Tetragonal Ta4MoWFe2 from first principles

Ta4MoWFe2 was built from Ta2MoFe (P4/mmm) by making a 1 + 1 superlattice of Mo and W (001) planes.

Structure relaxed by PBEsol in the program VASP. Also run on that structure: the hybrid HSE06 (our DFT code).

Computing times, on virtual CPUs of a shared AMD EPYC server
Method | k-points | One run
PBEsol (VASP) | 11×11×3 | not given
TM (VASP) | 11×11×3 | not given
r2SCAN (our DFT code) | 11×11×3 | 2.6 min on 2 CPUs
HSE06 (our DFT code) | 10×10×3 | 49 s on 12 CPUs
HSE12s (our DFT code) | 10×10×3 | 66 s on 12 CPUs
PBEsol+DMFT (w2dynamics) | 12×12×4 | not given
One run is the wall time to compute the 8-atom cell from scratch, at fixed geometry with those k-points, plus any analysis of its bands, orbitals and charges, which differs between methods. DMFT's k-points and times are for primitive cells, which can have fewer atoms, and one run covers its bands and all the iterations of its loop.

The anisotropy is the energy with the spins across an axis, as a mean over such directions, less that with them along it. Here that axis is the crystal's main axis of symmetry. It is the spin-orbit part alone, with no dipolar or shape energy, for a perfectly ordered crystal at 0 K, from the magnetic force theorem on a finer k-mesh than the one listed (in the first method, 21×21×5). In tests on 17 metals, PBEsol gave the measured sign for 16, but came within a factor of two for only 10. HSE06 tends to make a metal's bands too wide and its moments too large, so a GGA is often nearer to measurement. Bulk Ta4MoWFe2 (1 + 1 superlattice) was computed with parallel spins. At its relaxed geometry under PBEsol, one antiparallel start ends about 35 meV per magnetic atom higher, and no other order was tried. The k-mesh alone can make changes of about 3% in the density of states, so its trend here is hardly resolved.

The crystal is tetragonal (P4/mmm). Its primitive cell in POSCAR format:
Ta4MoWFe2
1.0
3.1381 0 0
0 3.1381 0
0 0 12.3643
Fe W Mo Ta
2 1 1 4
Direct
0.5 0.5 0.2507
0.5 0.5 0.7493
0.5 0.5 0
0.5 0.5 0.5
0 0 0.1301
0 0 0.628
0 0 0.372
0 0 0.8699

Method | Formation energy (eV/atom) | Spin moment per atom (μB) | Volume per atom (Å³) | Magnetocrystalline anisotropy (positive for an easy axis), in meV/atom
PBEsol | −0.136 | 0.15 | 15.22 | 0.194
HSE06 | n/a | 0.29 | n/a | n/a

It has no band gap in PBEsol, and the states at the Fermi level are mainly Fe d and Ta d. It has none in HSE06 or HSE12s either. With levels on about a quarter more k-points along each axis than its usual fine mesh, PBEsol gives a magnetocrystalline anisotropy (positive for an easy axis) of 0.227 meV/atom. LDA in our DFT code disagrees on the magnetocrystalline anisotropy (positive for an easy axis), giving 0.064 meV/atom. Dynamical mean-field theory (PBEsol+DMFT in w2dynamics; U = 6.6 eV and J = 0.82 eV on Fe d; U = 3.2 eV and J = 0.53 eV on Mo d) describes the paramagnet at 600 K. Such results depend on U and J. The paramagnet is a Fermi liquid. It has a mass enhancement of 1.4 and no large unscreened d moment.

At 0 K, PBEsol in our DFT code finds no imaginary vibration at the zone centre.